Relaxed structures: Li6LaYBi4

In Li6LaYBi4, one Bi atom in 8 (next to 2 La, 7 Li and 1 Y) was replaced by Ge, Se or Sb. All runs used one cell of 24 atoms, in which the atoms and the lattice relaxed.

Ge substituting for Bi (next to 2 La, 7 Li and 1 Y) in Li6LaYBi4 (P2/m), 1 in 8, relaxed in PBE (VASP):
24
Lattice="-7.3673 4.6641 0.0048 7.3673 4.6641 -0.0048 0.0052 4.6641 -8.0649" pbc="T T T"
Li -3.655 9.318 -8.056
Li 3.713 9.338 -8.061
La 0.079 4.743 -8.006
La 0.079 9.249 -8.006
Li -2.526 6.996 -6.691
Ge 1.785 6.996 -6.68
Li 4.617 6.996 -6.739
Bi 1.934 11.66 -6.658
Li 2.575 4.788 -5.434
Li 2.575 9.204 -5.434
Bi -1.841 4.636 -5.34
Bi -1.841 9.357 -5.34
Y 0.083 6.996 -4.167
Y -7.354 6.996 -4.034
Li -3.706 6.996 -4.026
Li 3.665 6.996 -4.043
Bi 1.84 4.643 -2.741
Li 4.774 4.644 -2.694
Li -2.593 4.684 -2.689
Bi 1.84 9.349 -2.741
Bi -1.903 2.332 -1.39
Bi -1.804 6.996 -1.37
Li 2.529 6.996 -1.363
Li 2.575 2.332 -1.208

Se substituting for Bi (next to 2 La, 7 Li and 1 Y) in Li6LaYBi4 (P2/m), 1 in 8, relaxed in PBE (VASP):
24
Lattice="-7.4125 4.636 0.008 7.4125 4.636 -0.008 0.0088 4.636 -8.0563" pbc="T T T"
La 0.039 4.656 -8.03
La 0.039 9.252 -8.03
Li -2.536 6.954 -6.662
Se 1.822 6.954 -6.66
Li 4.659 6.954 -6.715
Bi 1.974 11.59 -6.669
Li 2.598 4.772 -5.437
Li 2.598 9.136 -5.437
Bi -1.863 4.605 -5.344
Bi -1.863 9.303 -5.344
Y -7.382 6.954 -4.029
Li -3.762 6.954 -4.032
Y -0.037 6.954 -4.033
Li 3.809 6.954 -3.883
Bi 1.858 4.639 -2.746
Li 4.816 4.607 -2.711
Li -2.596 4.665 -2.703
Bi 1.858 9.269 -2.746
Bi -1.896 2.318 -1.373
Li 2.508 6.954 -1.363
Bi -1.925 6.954 -1.328
Li 2.55 2.318 -1.236
Li -3.581 4.486 -0.084
Li 3.832 4.786 -0.092

Sb substituting for Bi (next to 2 La, 7 Li and 1 Y) in Li6LaYBi4 (P2/m), 1 in 8, relaxed in PBE (VASP):
24
Lattice="-7.4244 4.6832 0.0025 7.4244 4.6832 -0.0025 0.0028 4.6832 -8.1161" pbc="T T T"
La 0.015 4.699 -8.104
Li -3.705 9.372 -8.112
La 0.015 9.351 -8.104
Li 3.719 9.361 -8.115
Li 4.806 7.025 -6.755
Li -2.58 7.025 -6.744
Sb 1.911 7.025 -6.724
Bi 1.922 11.708 -6.725
Bi -1.834 4.679 -5.363
Li 2.648 9.339 -5.42
Li -4.777 9.394 -5.418
Bi -1.834 9.371 -5.363
Y 0.002 2.342 -4.058
Li -3.721 7.025 -4.054
Y 0.017 7.025 -4.086
Li 3.704 7.025 -4.066
Bi 1.838 4.681 -2.756
Bi 1.838 9.369 -2.756
Li -2.651 4.687 -2.709
Li 4.774 4.679 -2.712
Bi -1.909 2.342 -1.39
Bi -1.895 7.025 -1.386
Li 2.578 7.025 -1.371
Li -4.84 7.025 -1.334
